HgMg2Te3 (P3m1)

This crystal was modelled from HgZn2Te3 (P3m1; itself made from ZnTe by substitution) by replacing Zn by Mg.

The geometry is from PBEsol (Quantum ESPRESSO, 45 Ry cutoff) under symmetry constraints. Single-point runs followed with the hybrid HSEsol (VASP) and mBJ (VASP). Values from the machine-learned potential PET-OMat-S follow a separate relaxation.

Computing times, on virtual CPUs of a shared server
Method | k-points | One run
PBEsol (Quantum ESPRESSO) | 7×7×3 | 2.6 min on 2 CPUs
mBJ (VASP) | 7×7×3 | not given
HSEsol (VASP) | 4×4×1 | not given
PET-OMat-S | n/a | under 1 s on 1 CPU
One run is the wall time to compute the 6-atom cell from scratch, at fixed geometry with those k-points, plus any analysis of its bands, orbitals and charges, which differs between methods.

Spin-orbit coupling is left out of the properties listed below, though the crystal holds Hg and Te.

data_HgMg2Te3
_symmetry_space_group_name_H-M 'P3m1'
_symmetry_Int_Tables_number 156
_cell_length_a 4.586
_cell_length_b 4.586
_cell_length_c 11.14
_cell_angle_alpha 90
_cell_angle_beta 90
_cell_angle_gamma 120
loop_
_atom_site_label
_atom_site_fract_x
_atom_site_fract_y
_atom_site_fract_z
Mg1 0 0 0.5029
Mg2 0.6667 0.3333 0.8338
Te1 0 0 0.2524
Te2 0.6667 0.3333 0.5827
Te3 0.3333 0.6667 0.9122
Hg1 0.3333 0.6667 0.166

Mg has 4 Te at 2.79 to 2.80 Å; Hg has 4 Te at 2.82 to 2.83 Å.

Property | Method and value
Band gap (eV) | PBEsol gives 0.54, HSEsol gives 1.25, mBJ gives 1.22
Formation energy (eV/atom) | PBEsol gives −0.581, PET-OMat-S gives −0.634
Volume per atom (Å³) | PBEsol gives 33.81, PET-OMat-S gives 35.31
Bulk modulus (GPa) | PET-OMat-S gives 34
Harmonic-mean electron mass (m_e) | PBEsol gives 0.062, mBJ gives 0.136
Harmonic-mean hole mass (m_e) | PBEsol gives 0.15, mBJ gives 0.27

In PBEsol the gap is direct; the valence edge is mainly Te p; the conduction edge is mainly Hg s and Te s.

At 0 K, PET-OMat-S finds no imaginary vibration in a supercell of 24 atoms.